Relaxed structures: Zr3Si3N8

Hydrostatic pressure was applied to Zr3Si3N8. The atoms and the lattice relaxed at each pressure.

Zr3Si3N8 (C2), unstable to distortion according to a learned potential, relaxed in r2SCAN (VASP):
{"group": "C2", "cell": {"a": 9.319, "b": 7.371, "c": 6.676, "beta": 133.43}, "sites": [["N", "4c", 0.0341, 0.4674, 0.3111], ["N", "4c", 0.035, 0.009, 0.2467], ["N", "4c", 0.2096, 0.8015, 0.6989], ["N", "4c", 0.2337, 0.2048, 0.7315], ["Si", "2b", 0, 0.3346, 0.5], ["Si", "4c", 0.2351, 0.0029, 0.592], ["Zr", "2a", 0, 0.1985, 0], ["Zr", "4c", 0.0669, 0.7479, 0.8199]]}

Zr3Si3N8 (C2), at 4 GPa, relaxed in r2SCAN (VASP):
{"group": "C2", "cell": {"a": 9.234, "b": 7.337, "c": 6.643, "beta": 133.61}, "sites": [["N", "4c", 0.0312, 0.0108, 0.2441], ["N", "4c", 0.0317, 0.4658, 0.3083], ["N", "4c", 0.2075, 0.8005, 0.6938], ["N", "4c", 0.2362, 0.2054, 0.7311], ["Si", "2b", 0, 0.3338, 0.5], ["Si", "4c", 0.2348, 0.0029, 0.5907], ["Zr", "2a", 0, 0.2001, 0], ["Zr", "4c", 0.0666, 0.7477, 0.8198]]}

Zr3Si3N8 (C2), at 4 GPa, relaxed in PBEsol (Quantum ESPRESSO):
{"group": "C2", "cell": {"a": 9.189, "b": 7.319, "c": 6.628, "beta": 133.81}, "sites": [["N", "4c", 0.0251, 0.0132, 0.2403], ["N", "4c", 0.0289, 0.465, 0.3047], ["N", "4c", 0.2055, 0.7978, 0.6886], ["N", "4c", 0.2404, 0.2072, 0.7325], ["Si", "2b", 0, 0.3324, 0.5], ["Si", "4c", 0.2348, 0.0029, 0.5895], ["Zr", "2a", 0, 0.2007, 0], ["Zr", "4c", 0.0667, 0.7473, 0.8193]]}

Zr3Si3N8 (C2), at 8 GPa, relaxed in r2SCAN (VASP):
{"group": "C2", "cell": {"a": 9.157, "b": 7.302, "c": 6.606, "beta": 133.73}, "sites": [["N", "4c", 0.0085, 0.2939, 0.2697], ["N", "4c", 0.0166, 0.7004, 0.3111], ["N", "4c", 0.2145, 0.9873, 0.2409], ["N", "4c", 0.2236, 0.0356, 0.6943], ["Si", "2b", 0, 0.167, 0.5], ["Si", "4c", 0.1456, 0.4972, 0.4112], ["Zr", "2a", 0, 0.7988, 0], ["Zr", "4c", 0.2467, 0.2527, 0.1791]]}

Zr3Si3N8 (C2), at 8 GPa, relaxed in PBEsol (Quantum ESPRESSO):
{"group": "C2", "cell": {"a": 9.11, "b": 7.276, "c": 6.533, "beta": 133.44}, "sites": [["N", "4c", 0.0128, 0.292, 0.2688], ["N", "4c", 0.0207, 0.7031, 0.3174], ["N", "4c", 0.2177, 0.9843, 0.2358], ["N", "4c", 0.224, 0.0367, 0.6983], ["Si", "2b", 0, 0.1687, 0.5], ["Si", "4c", 0.1477, 0.4972, 0.4136], ["Zr", "2a", 0, 0.7984, 0], ["Zr", "4c", 0.2473, 0.2533, 0.1783]]}

Zr3Si3N8 (C2), at 12 GPa, relaxed in r2SCAN (VASP):
{"group": "C2", "cell": {"a": 9.089, "b": 7.266, "c": 6.509, "beta": 133.31}, "sites": [["N", "4c", 0.0128, 0.2932, 0.2709], ["N", "4c", 0.02, 0.701, 0.3163], ["N", "4c", 0.2165, 0.9853, 0.2367], ["N", "4c", 0.2232, 0.037, 0.6967], ["Si", "2b", 0, 0.1677, 0.5], ["Si", "4c", 0.1476, 0.4972, 0.4139], ["Zr", "2a", 0, 0.7983, 0], ["Zr", "4c", 0.2467, 0.2533, 0.1768]]}

Zr3Si3N8 (C2), at 12 GPa, relaxed in PBEsol (Quantum ESPRESSO):
{"group": "C2", "cell": {"a": 9.044, "b": 7.224, "c": 6.401, "beta": 132.8}, "sites": [["N", "4c", 0.0189, 0.2911, 0.2705], ["N", "4c", 0.0256, 0.7038, 0.3246], ["N", "4c", 0.2212, 0.9812, 0.2289], ["N", "4c", 0.223, 0.0384, 0.7013], ["Si", "2b", 0, 0.1697, 0.5], ["Si", "4c", 0.1511, 0.4972, 0.4181], ["Zr", "2a", 0, 0.7985, 0], ["Zr", "4c", 0.2476, 0.2543, 0.1733]]}
